Relaxed structures: CaTiO3

In CaTiO3, a fraction x of the Ti atoms was replaced by Sn. Every composition used one cell of 10 atoms with 2 of these sites, and the atoms and the lattice relaxed.

CaSnO3 (I4/mcm), unstable to distortion according to a learned potential, relaxed in PBE (GPAW):
{"group": "I4/mcm", "cell": {"a": 5.618, "c": 8.19}, "sites": [["Ca", "4b", 0, 0.5, 0.25], ["O", "4a", 0, 0, 0.25], ["O", "8h", 0.1765, 0.3235, 0], ["Sn", "4c", 0, 0, 0]]}
